Computed properties of LuRuZn4 (F-43m)

LuRuZn4 was derived from YRuZn4 (F-43m) by replacing Y by Lu.

Our DFT code relaxed the cell in r2SCAN, with our DFT code's soft PAW datasets, plane waves to 500 eV, Gaussian smearing of 0.1 eV. A copy was also relaxed with the hybrid HSE06 (our DFT code), PBEsol (GPAW) and the hybrid HISS+SOC (our DFT code).

Computing times, on virtual CPUs of a shared AMD EPYC server
Method | k-points | One run
r2SCAN (our DFT code) | 9×9×9 | 40 s on 1 CPU
r2SCAN (VASP) | 9×9×9 | not given
PBEsol (GPAW) | 9×9×9 | not given
OFR2 (VASP) | 9×9×9 | not given
MS2 (GPAW) | 9×9×9 | not given
HISS+SOC (our DFT code) | 7×7×7 | 2.3 min on 16 CPUs
HSE06 (our DFT code) | 7×7×7 | 37 s on 4 CPUs
PBEsol+DMFT (w2dynamics) | 14×14×14 | not given
One run is the wall time to compute the 6-atom cell from scratch, at fixed geometry with those k-points, plus any analysis of its bands, orbitals and charges, which differs between methods. DMFT's k-points and times are for primitive cells, which can have fewer atoms, and one run covers its bands and all the iterations of its loop.

HSE06 tends to make a metal's bands too wide and its moments too large, so a GGA is often nearer to measurement. HISS+SOC tends to make a metal's bands too wide and its moments too large, so a GGA is often nearer to measurement. HISS is a doubly range-separated hybrid on PBE, with exact exchange only at middle range. The density of states is a broadened average over interpolated bands, and can be 20% or more from the value at the Fermi level itself. A review of the runs doubts the density of states, as the average over energy may be far from the value at the Fermi level itself, and can even change the other way.

The crystal is cubic (F-43m). Its primitive cell in POSCAR format:
LuRuZn4
1.0
0 3.549 3.549
3.549 0 3.549
3.549 3.549 0
Zn Lu Ru
4 1 1
Direct
0.3763 0.871 0.3763
0.3763 0.3763 0.871
0.3763 0.3763 0.3763
0.871 0.3763 0.3763
0 0 0
0.75 0.75 0.75

At 0 K, rVV10 in our DFT code finds no imaginary vibration at the zone centre.

Property | Method and value
Formation energy (eV/atom) | r2SCAN gives −0.349, HSE06 gives −0.321, PBEsol gives −0.303
Volume per atom (Å³) | r2SCAN gives 14.90, HSE06 gives 15.28, PBEsol gives 14.66, HISS+SOC gives 15.07
Bulk modulus (GPa) | HSE06 gives 120
Density of states at E_F (states/eV per atom) | r2SCAN gives 0.56, HSE06 gives 0.37, PBEsol gives 0.62, HISS+SOC gives 0.29
Shear modulus (GPa) | HSE06 gives 71
Debye temperature from elasticity (K) | HSE06 gives 361
Highest phonon at Γ (cm⁻¹) | HSE06 gives 314

It has no band gap in r2SCAN, and the states at the Fermi level are mainly Ru d and Zn p. It has none in HISS+SOC or HSE06 either. Dynamical mean-field theory (PBEsol+DMFT in w2dynamics; U = 4.7 eV and J = 0.62 eV on Ru d; no 4f states) describes the paramagnet at 600 K. Such results depend on U and J. The paramagnet is a Fermi liquid. It has a mass enhancement of 1.1 and no large unscreened d moment.